Relaxed structures: PtPdNi2Si2

In PtPdNi2Si2, every Pd atom was replaced by Co, Ir or Au. Each began in the structure of PtPdNi2Si2, and the atoms and the lattice relaxed within its symmetry.

PtPdNi2Si2 (P3m1), relaxed in rSCAN (GPAW):
{"group": "P3m1", "cell": {"a": 3.851, "c": 6.262}, "sites": [["Ni", "1a", 0, 0, 0.0149], ["Ni", "1c", "2/3", "1/3", 0.792], ["Pd", "1b", "1/3", "2/3", 0.2848], ["Pt", "1a", 0, 0, 0.5567], ["Si", "1b", "1/3", "2/3", 0.706], ["Si", "1c", "2/3", "1/3", 0.1456]]}

PtPdNi2Si2 (P3m1), relaxed in PBE (SIESTA):
{"group": "P3m1", "cell": {"a": 3.948, "c": 5.981}, "sites": [["Ni", "1a", 0, 0, 0.0119], ["Ni", "1c", "2/3", "1/3", 0.7848], ["Pd", "1b", "1/3", "2/3", 0.2774], ["Pt", "1a", 0, 0, 0.5482], ["Si", "1b", "1/3", "2/3", 0.7187], ["Si", "1c", "2/3", "1/3", 0.159]]}

PtCoNi2Si2 (P3m1), unstable to distortion according to a learned potential, relaxed in PBE (SIESTA):
{"group": "P3m1", "cell": {"a": 3.961, "c": 5.238}, "sites": [["Co", "1b", "1/3", "2/3", 0.2273], ["Ni", "1a", 0, 0, 0.9967], ["Ni", "1c", "2/3", "1/3", 0.7677], ["Pt", "1a", 0, 0, 0.4993], ["Si", "1b", "1/3", "2/3", 0.775], ["Si", "1c", "2/3", "1/3", 0.234]]}

PtIrNi2Si2 (P3m1), relaxed in PBE (SIESTA):
{"group": "P3m1", "cell": {"a": 3.973, "c": 5.819}, "sites": [["Ir", "1b", "1/3", "2/3", 0.2666], ["Ni", "1a", 0, 0, 0.0065], ["Ni", "1c", "2/3", "1/3", 0.7875], ["Pt", "1a", 0, 0, 0.5481], ["Si", "1b", "1/3", "2/3", 0.7118], ["Si", "1c", "2/3", "1/3", 0.1795]]}

PtAuNi2Si2 (P3m1), relaxed in rSCAN (GPAW):
{"group": "P3m1", "cell": {"a": 3.862, "c": 6.522}, "sites": [["Au", "1b", "1/3", "2/3", 0.2992], ["Ni", "1a", 0, 0, 0.0089], ["Ni", "1c", "2/3", "1/3", 0.7855], ["Pt", "1a", 0, 0, 0.5666], ["Si", "1b", "1/3", "2/3", 0.7192], ["Si", "1c", "2/3", "1/3", 0.1205]]}

PtAuNi2Si2 (P3m1), relaxed in PBE (SIESTA):
{"group": "P3m1", "cell": {"a": 3.923, "c": 6.411}, "sites": [["Au", "1b", "1/3", "2/3", 0.297], ["Ni", "1a", 0, 0, 0.0094], ["Ni", "1c", "2/3", "1/3", 0.7814], ["Pt", "1a", 0, 0, 0.5634], ["Si", "1b", "1/3", "2/3", 0.7233], ["Si", "1c", "2/3", "1/3", 0.1256]]}

PtCoNi2Si2 (P3m1), held on the lattice of PtPdNi2Si2, relaxed in LDA (VASP):
{"group": "P3m1", "cell": {"a": 3.853, "c": 5.97}, "sites": [["Co", "1b", "1/3", "2/3", 0.2725], ["Ni", "1a", 0, 0, 0.0304], ["Ni", "1c", "2/3", "1/3", 0.7965], ["Pt", "1a", 0, 0, 0.5307], ["Si", "1b", "1/3", "2/3", 0.6868], ["Si", "1c", "2/3", "1/3", 0.183]]}

PtCoNi2Si2 (P3m1), held on the lattice of PtPdNi2Si2, relaxed in PBE (SIESTA):
{"group": "P3m1", "cell": {"a": 3.948, "c": 5.982}, "sites": [["Co", "1b", "1/3", "2/3", 0.2697], ["Ni", "1a", 0, 0, 0.0282], ["Ni", "1c", "2/3", "1/3", 0.7943], ["Pt", "1a", 0, 0, 0.53], ["Si", "1b", "1/3", "2/3", 0.6907], ["Si", "1c", "2/3", "1/3", 0.1872]]}
